Relaxed structures: Cs3As5O9

In Cs3As5O9, every Cs atom was replaced by K, Rb or Tl. Each began in the structure of Cs3As5O9, and the atoms and the lattice relaxed within its symmetry.

Rb3As5O9 (P31m), held on the lattice of Cs3As5O9, relaxed in PBE (VASP):
{"group": "P31m", "cell": {"a": 8.719, "c": 6.231}, "sites": [["As", "2b", "1/3", "2/3", 0.4818], ["As", "3c", 0, 0.732, 0.4945], ["O", "3c", 0, 0.655, 0.2428], ["O", "6d", 0.1863, 0.7176, 0.6373], ["Rb", "3c", 0, 0.3999, 0.9644]]}
